Orthorhombic CdCr2As2O10 from first principles

The starting structure is that of CdV2P2O10 (Fdd2), with V replaced by Cr, and P replaced by As.

Method
VASP relaxed the atoms and the lattice in PBE+U, with PBE PAW potentials (O, Cr_pv, As, Cd), a 520 eV cutoff, Gaussian smearing of 0.05 eV, U = 3.7 eV on Cr d and 4×4×4 k-points along the computed cell's own vectors. r2SCAN was run once at that geometry, with no U, from the same starting spins. Its potential for Cr has the 3p shell in the core. The spins are collinear and spin–orbit coupling is left out, so no moment has an orbital part. An atom's moment is the part within a sphere round it, so the atoms' moments needn't add up to the cell's. In a test, such moments on V to Ni lay typically 0.2 to 0.4 μB from measured ordered moments. In a test, a search of spin orders like the one below ended with antiparallel spins for three in four known antiferromagnets, and with parallel ones for seven in eight ferromagnets.

Computing times, on virtual CPUs of a shared Intel Xeon server
Method | k-points | Work | Runs | Total CPU time
PBE+U (VASP) | 4×4×4 | 1 cell of 30 atoms, relaxed | 5 | 7.3 h
r2SCAN (VASP) | 4×4×4 | 1 cell of 30 atoms, fixed geometry | 1 | 1.9 h
A total includes any relaxation, mostly from another method's geometry, and further runs for band edges, spin states, other properties or references, whose cells and meshes can differ.

In a metal, r2SCAN tends to overstate moments. The PBE+U formation energy is against the pure elements, each relaxed by the same method but with no U on Cr. It includes the fitted corrections of Wang et al. (2021) that the Materials Project uses: −0.687 eV for each O and −1.999 eV for each Cr. In a test on known compounds, such values lay typically 0.05 eV per atom from measured enthalpies, and over 0.18 in one case of ten. It doesn't show whether the crystal is stable against other compounds.

Results
Net spin moment of the 30-atom cell: PBE+U gives 8.00 μB, r2SCAN gives 8.00 μB
Formation energy: PBE+U gives −1.752 eV/atom
Volume: PBE+U gives 12.14 Å³ per atom

In PBE+U the state given has antiparallel spins that don't cancel, and no gap or one of under 0.1 eV. Its spins started with sizes of 4 μB on Cr. The crystal was first relaxed from a start with parallel spins, and two other patterns of signs were then tried at that geometry. The first state is the one given. The nearest other had antiparallel spins that cancel, and lay 28 meV per atom of Cr above it. An order that wasn't tried may lie lower. The relaxation kept the symmetry of the atoms and their starting spins. Any distortions of under 0.02 Å were then averaged out. The crystal started in the space group Fdd2 and ended in Fddd.

Structure
The crystal is orthorhombic, Fddd (No. 70, origin choice 1), with a = 7.395 Å, b = 11.608 Å, c = 16.979 Å. These and the sites are of the conventional cell, and the computed one has 30 atoms.

Element | Site | Position | Spin moment in PBE+U (μB) | Spin moment in r2SCAN (μB)
O | 32h | 0.2656, 0.1296, 0.0207 | −0.02 | −0.01
O | 32h | 0.3146, 0.0053, 0.1508 | −0.02 | 0.00
O | 16g | 0, 0, 0.0880 | −0.45 | −0.36
Cr | 16c | 0.1250, 0.1250, 0.1250 | 2.52 | 2.34
As | 16g | 0, 0, 0.2892 | 0.01 | 0.01
Cd | 8b | 0, 0, 1/2 | 0.01 | 0.01